Hexagonal Nb4AlC2As from first principles

The starting structure is a calculated one from the Open Quantum Materials Database.

How was it computed?
r2SCAN: meta-GGA DFT (our DFT code), gave the structure
PBEsol: plane-wave DFT (our DFT code), relaxed for itself
MACE-MPA-0: machine-learned potential, relaxed for itself

Computing times, on virtual CPUs of a shared AMD EPYC server
Method | k-points | One run
r2SCAN (our DFT code) | 14×14×3 | 55 s on 1 CPU
PBEsol (our DFT code) | 14×14×3 | 27 s on 1 CPU
MS2 (GPAW) | 14×14×3 | not given
HSE06 (our DFT code) | 11×11×3 | 40 s on 6 CPUs
HISS+SOC (our DFT code) | 11×11×3 | 2.1 min on 16 CPUs
MACE-MPA-0 | n/a | under 1 s on 1 CPU
One run is the wall time to compute the 8-atom cell from scratch, at fixed geometry with those k-points, plus any analysis of its bands, orbitals and charges, which differs between methods.

The formation energy's elemental references include diamond-cubic C. The resistivity is only the part that phonons cause in a perfect, ordered crystal, by the Boltzmann equation with harmonic phonons and no thermal expansion. In tests, half of 74 compounds measured 1.1 to 2 times r2SCAN's value, or 1.2 to 2.1 times PBEsol's, in part from their defects. A quarter measured more, carbides often several times as much, and a few about a third less than was computed. The mean over directions is the inverse of the mean conductivity, and is near a polycrystal's value.

What does the calculation predict?
Property | r2SCAN | PBEsol | MACE-MPA-0
Formation energy (eV/atom) | −0.680 | −0.652 | −0.591
Volume per atom (Å³) | 14.52 | 14.22 | 14.74
Resistivity from phonons at 300 K (mean over directions), in μΩ cm | 26.7 | 20.9 | n/a
Bulk modulus (GPa) | n/a | 196 | 171

It has no band gap in r2SCAN, and the states at the Fermi level are mainly Nb d. It has none in HSE06 or HISS+SOC either.

What is known of its stability?
At 0 K, r2SCAN finds no imaginary vibration in a supercell of 400 atoms.

Where are the atoms?
Hexagonal, P-6m2 (No. 187), with a = 3.230 Å, c = 12.856 Å
C 2h (1/3, 2/3, 0.2598)
Al 1e (2/3, 1/3, 0)
As 1b (0, 0, 1/2)
Nb 2i (2/3, 1/3, 0.3536), 2g (0, 0, 0.1700)